Relaxed structures: Ca3Zn2Ge4

Films of Ca3Zn2Ge4 with (010) faces were cut to different thicknesses. Each has the bulk's composition, and bare surfaces. Indices refer to the conventional cell of the ordered crystal (C2/m). The in-plane lattice was held at the bulk's, and all atoms relaxed.

Ca3Zn2Ge4 (C2/m), relaxed in PBEsol:
{"group": "C2/m", "cell": {"a": 11.067, "b": 4.2, "c": 8.229, "beta": 103.93}, "sites": [["Ca", "2a", 0, 0, 0], ["Ca", "4i", 0.1161, 0.5, 0.6999], ["Ge", "4i", 0.0784, 0, 0.3997], ["Ge", "4i", 0.2079, 0.5, 0.0657], ["Zn", "4i", 0.1969, 0.5, 0.3706]]}

Ca3Zn2Ge4 (C2/m), relaxed in r2SCAN+D3(BJ):
{"group": "C2/m", "cell": {"a": 11.099, "b": 4.198, "c": 8.236, "beta": 103.85}, "sites": [["Ca", "2a", 0, 0, 0], ["Ca", "4i", 0.1164, 0.5, 0.6993], ["Ge", "4i", 0.0787, 0, 0.4012], ["Ge", "4i", 0.2079, 0.5, 0.0645], ["Zn", "4i", 0.1942, 0.5, 0.3677]]}

The (010) surface of Ca3Zn2Ge4 (C2/m), 4.2 Å film, relaxed in r2SCAN:
18
Lattice="8.2969 0.0028 0 -2.6864 10.8699 0 0 0 15.1005" pbc="T T F"
Ca 5.598 1.295 6.406
Ca 0.013 9.578 6.406
Ge -0.015 2.431 6.528
Ca -1.343 5.435 6.503
Ge 5.626 8.442 6.528
Zn 2.486 2.387 6.643
Ge 3.81 4.621 6.607
Ge 1.8 6.252 6.607
Zn 3.124 8.486 6.643
Ge 3.144 0.817 8.493
Zn 4.467 3.051 8.458
Zn 1.143 7.822 8.458
Ge 2.467 10.056 8.493
Ca 0 0 8.597
Ge 6.969 3.007 8.573
Ge -1.358 7.866 8.573
Ca 1.356 4.143 8.694
Ca 4.254 6.73 8.694

The (010) surface of Ca3Zn2Ge4 (C2/m), 4.2 Å film, relaxed in PBEsol:
18
Lattice="8.2283 0.0018 0 -2.6655 10.7422 0 0 0 15.1005" pbc="T T F"
Ca 5.549 1.276 6.403
Ca 0.014 9.468 6.403
Ge -0.005 2.406 6.521
Ca -1.333 5.371 6.523
Ge 5.568 8.338 6.521
Zn 2.477 2.342 6.643
Ge 3.792 4.575 6.581
Ge 1.771 6.169 6.581
Zn 3.086 8.402 6.643
Ge 3.104 0.798 8.52
Zn 4.419 3.031 8.457
Zn 1.144 7.713 8.457
Ge 2.459 9.946 8.52
Ca 0 0 8.578
Ge 6.9 2.967 8.58
Ge -1.337 7.777 8.58
Ca 1.346 4.097 8.698
Ca 4.217 6.647 8.698

The (010) surface of Ca3Zn2Ge4 (C2/m), 4.2 Å film, relaxed in r2SCAN+D3(BJ):
18
Lattice="8.2354 0.0072 0 -2.6607 10.7763 0 0 0 15.1005" pbc="T T F"
Ca 5.552 1.285 6.393
Ca 0.023 9.498 6.393
Ge -0.019 2.431 6.516
Ca -1.33 5.388 6.474
Ge 5.594 8.352 6.516
Zn 2.465 2.344 6.646
Ge 3.782 4.581 6.578
Ge 1.792 6.202 6.578
Zn 3.11 8.44 6.646
Ge 3.123 0.814 8.522
Zn 4.441 3.052 8.454
Zn 1.134 7.732 8.454
Ge 2.452 9.969 8.522
Ca 0 0 8.626
Ge 6.924 2.964 8.584
Ge -1.349 7.819 8.584
Ca 1.353 4.11 8.707
Ca 4.222 6.673 8.707

The (010) surface of Ca3Zn2Ge4 (C2/m), 6.3 Å film, relaxed in r2SCAN:
27
Lattice="8.2969 0.0028 0 -2.6864 10.8699 0 0 0 17.201" pbc="T T F"
Ca -1.343 5.435 6.084
Ge 3.636 4.407 6.269
Ge 1.974 6.465 6.269
Ca 5.26 1.719 6.384
Ca 0.35 9.153 6.384
Ge -0.252 2.606 6.456
Ge 5.862 8.267 6.456
Zn 2.196 2.301 6.665
Zn 3.414 8.571 6.665
Ca 0 0 8.601
Ge 3.152 0.811 8.601
Ge 6.908 3.064 8.601
Zn 4.185 3.416 8.601
Ca 1.285 4.491 8.601
Ca 4.326 6.382 8.601
Zn 1.425 7.456 8.601
Ge -1.297 7.809 8.601
Ge 2.458 10.061 8.601
Zn 2.196 2.301 10.536
Zn 3.414 8.571 10.536
Ge -0.252 2.606 10.745
Ge 5.862 8.267 10.745
Ca 5.26 1.719 10.817
Ca 0.35 9.153 10.817
Ge 3.636 4.407 10.932
Ge 1.974 6.465 10.932
Ca -1.343 5.435 11.117

The (010) surface of Ca3Zn2Ge4 (C2/m), 6.3 Å film, relaxed in PBEsol:
27
Lattice="8.2283 0.0018 0 -2.6655 10.7422 0 0 0 17.201" pbc="T T F"
Ca -1.333 5.371 6.146
Ge 3.615 4.367 6.284
Ge 1.948 6.377 6.284
Ca 5.236 1.647 6.4
Ge -0.237 2.568 6.449
Ge 5.8 8.176 6.449
Ca 0.327 9.097 6.4
Zn 2.193 2.248 6.686
Zn 3.369 8.496 6.686
Ca 0 0 8.601
Ge 3.085 0.761 8.601
Ge 6.821 3.025 8.601
Zn 4.142 3.342 8.601
Ca 1.257 4.429 8.601
Ca 4.306 6.315 8.601
Zn 1.421 7.402 8.601
Ge -1.258 7.719 8.601
Ge 2.477 9.983 8.601
Zn 2.193 2.248 10.515
Zn 3.369 8.496 10.515
Ca 5.236 1.647 10.801
Ge -0.237 2.568 10.752
Ge 5.8 8.176 10.752
Ca 0.327 9.097 10.801
Ge 3.615 4.367 10.917
Ge 1.948 6.377 10.917
Ca -1.333 5.371 11.055

The (010) surface of Ca3Zn2Ge4 (C2/m), 6.3 Å film, relaxed in r2SCAN+D3(BJ):
27
Lattice="8.2354 0.0072 0 -2.6607 10.7763 0 0 0 17.201" pbc="T T F"
Ca -1.33 5.388 6.09
Ge 3.621 4.374 6.274
Ge 1.954 6.409 6.274
Ca 5.235 1.674 6.375
Ca 0.34 9.109 6.375
Ge -0.24 2.573 6.459
Ge 5.815 8.21 6.459
Zn 2.194 2.263 6.663
Zn 3.38 8.52 6.663
Ca 0 0 8.601
Ge 3.121 0.797 8.601
Ge 6.852 3.034 8.601
Zn 4.169 3.376 8.601
Ca 1.279 4.443 8.601
Ca 4.296 6.34 8.601
Zn 1.405 7.407 8.601
Ge -1.277 7.749 8.601
Ge 2.454 9.986 8.601
Zn 2.194 2.263 10.538
Zn 3.38 8.52 10.538
Ge -0.24 2.573 10.742
Ge 5.815 8.21 10.742
Ca 5.235 1.674 10.826
Ca 0.34 9.109 10.826
Ge 3.621 4.374 10.927
Ge 1.954 6.409 10.927
Ca -1.33 5.388 11.111

The (010) surface of Ca3Zn2Ge4 (C2/m), 8.4 Å film, relaxed in r2SCAN:
36
Lattice="8.2969 0.0028 0 -2.6864 10.8699 0 0 0 19.3015" pbc="T T F"
Ca -1.343 5.435 6.306
Ca 5.271 1.877 6.415
Ca 0.34 8.995 6.415
Ge -0.264 2.593 6.484
Ge 3.699 4.487 6.467
Ge 1.912 6.386 6.467
Ge 5.874 8.279 6.484
Zn 2.191 2.487 6.589
Zn 3.42 8.386 6.589
Ca 0 0 8.195
Ge 3.143 0.809 8.276
Ge 2.468 10.064 8.276
Ge 6.944 3.171 8.686
Ca 1.377 4.339 8.729
Ca 4.234 6.534 8.729
Ge -1.334 7.701 8.686
Zn 4.35 3.441 8.806
Zn 1.261 7.431 8.806
Zn 2.604 1.996 10.496
Zn 3.007 8.876 10.496
Ca 5.577 1.099 10.572
Ge 0.009 2.266 10.616
Ge 5.601 8.606 10.616
Ca 0.033 9.774 10.572
Ge 3.811 4.629 11.026
Ge 1.8 6.244 11.026
Ca -1.343 5.435 11.107
Zn 4.763 2.951 12.713
Zn 0.848 7.922 12.713
Ge 3.255 0.951 12.835
Ge 7.217 2.844 12.817
Ge -1.607 8.028 12.817
Ge 2.356 9.922 12.835
Ca 1.683 3.56 12.887
Ca 3.927 7.312 12.887
Ca 0 0 12.995

The (010) surface of Ca3Zn2Ge4 (C2/m), 8.4 Å film, relaxed in PBEsol:
36
Lattice="8.2283 0.0018 0 -2.6655 10.7422 0 0 0 19.3015" pbc="T T F"
Ca -1.333 5.371 6.336
Ca 5.238 1.82 6.433
Ca 0.325 8.924 6.433
Ge -0.249 2.559 6.485
Ge 3.698 4.449 6.461
Ge 1.865 6.295 6.461
Ge 5.812 8.185 6.485
Zn 2.196 2.452 6.592
Zn 3.367 8.292 6.592
Ca 0 0 8.229
Ge 3.101 0.802 8.299
Ge 2.462 9.942 8.299
Ge 6.872 3.14 8.686
Ca 1.359 4.285 8.729
Ca 4.204 6.459 8.729
Ge -1.309 7.604 8.686
Zn 4.296 3.371 8.792
Zn 1.267 7.373 8.792
Zn 2.6 2.001 10.51
Zn 2.963 8.743 10.51
Ca 5.536 1.088 10.572
Ge 0.023 2.233 10.615
Ge 5.539 8.511 10.615
Ca 0.027 9.656 10.572
Ge 3.795 4.571 11.003
Ge 1.768 6.173 11.003
Ca -1.333 5.371 11.072
Zn 4.7 2.921 12.71
Zn 0.863 7.823 12.71
Ge 3.197 0.924 12.84
Ge 7.145 2.814 12.817
Ge -1.582 7.93 12.817
Ge 2.366 9.82 12.84
Ca 1.657 3.553 12.869
Ca 3.905 7.191 12.869
Ca 0 0 12.966

The (010) surface of Ca3Zn2Ge4 (C2/m), 8.4 Å film, relaxed in r2SCAN+D3(BJ):
36
Lattice="8.2354 0.0072 0 -2.6607 10.7763 0 0 0 19.3015" pbc="T T F"
Ca -1.33 5.388 6.299
Ca 5.241 1.826 6.415
Ca 0.334 8.958 6.415
Ge -0.253 2.561 6.487
Ge 3.685 4.45 6.45
Ge 1.89 6.334 6.45
Ge 5.828 8.223 6.487
Zn 2.189 2.45 6.591
Zn 3.386 8.333 6.591
Ca 0 0 8.226
Ge 3.114 0.806 8.304
Ge 2.46 9.977 8.304
Ge 6.89 3.146 8.683
Ca 1.365 4.305 8.716
Ca 4.21 6.478 8.716
Ge -1.315 7.638 8.683
Zn 4.314 3.393 8.789
Zn 1.261 7.391 8.789
Zn 2.591 2.002 10.513
Zn 2.983 8.781 10.513
Ca 5.54 1.09 10.586
Ge 0.015 2.25 10.619
Ge 5.559 8.534 10.619
Ca 0.034 9.694 10.586
Ge 3.791 4.589 10.998
Ge 1.784 6.194 10.998
Ca -1.33 5.388 11.075
Zn 4.717 2.945 12.711
Zn 0.858 7.838 12.711
Ge 7.158 2.835 12.814
Ge -1.584 7.949 12.814
Ge 3.22 0.946 12.851
Ca 1.664 3.57 12.887
Ca 3.91 7.214 12.887
Ge 2.355 9.838 12.851
Ca 0 0 13.002
